Crystal record: Si8Ge3C (Pm)

Si8Ge3C was derived from Si2C (Pm; itself made from Si by substitution) by replacing 75% of the C by Ge in an ordered pattern.

How was it computed?
VASP relaxed the cell in PBEsol, with PBE PAW potentials (C, Si, Ge_d), a 520 eV cutoff, Gaussian smearing of 0.1 eV. A copy was also relaxed with the machine-learned potential PET-MAD-S 1.6.

Computing times, on virtual CPUs of a shared server
Method | k-points | One run
PBEsol (VASP) | 5×11×4 | 3.6 min on 2 CPUs
PET-MAD-S 1.6 | n/a | under 1 s on 1 CPU
One run is the wall time to compute the 12-atom cell from scratch, at fixed geometry with those k-points, plus any analysis of its bands, orbitals and charges, which differs between methods.

The density of states is a broadened average over interpolated bands, and can be 20% or more from the value at the Fermi level itself. In a related crystal, the density of states within 0.4 eV of E_F still moved on a denser k-mesh. The formation energy's elemental references include diamond-cubic C.

What does the calculation predict?
Property | Method and value
Formation energy (eV/atom) | PBEsol gives 0.379, PET-MAD-S 1.6 gives 0.484
Volume per atom (Å³) | PBEsol gives 17.88, PET-MAD-S 1.6 gives 18.36
Density of states within 0.4 eV of E_F (states/eV per atom) | PBEsol gives 0.29

It has no band gap in PBEsol, and the states at the Fermi level are mainly Si p and Ge p. The tight-binding model GFN1-xTB disagrees on the volume per atom, giving 19.99 Å³.

What is known of its stability?
At 0 K, PET-MAD-S 1.6 finds it unstable, with imaginary vibration at the zone centre (down to 70i cm⁻¹). In PBEsol it is unstable against its elements.

Where are the atoms?
The crystal is monoclinic (Pm). Its primitive cell in extended XYZ format, in Å:
12
Lattice="7.6609 0 0.8332 0 3.4195 0 1.3263 0 8.3344" pbc="T T T"
Ge 4.041 1.71 6.17
Ge 1.456 0 6.426
Ge 1.525 0 4.023
C 3.314 0 7.096
Si 7.008 0 3.967
Si 6.34 1.71 5.546
Si 5.448 1.71 1.339
Si 3.871 0 2.044
Si 7.544 1.71 7.529
Si 3.263 1.71 3.765
Si 1.763 0 0.664
Si 7.686 1.71 2.271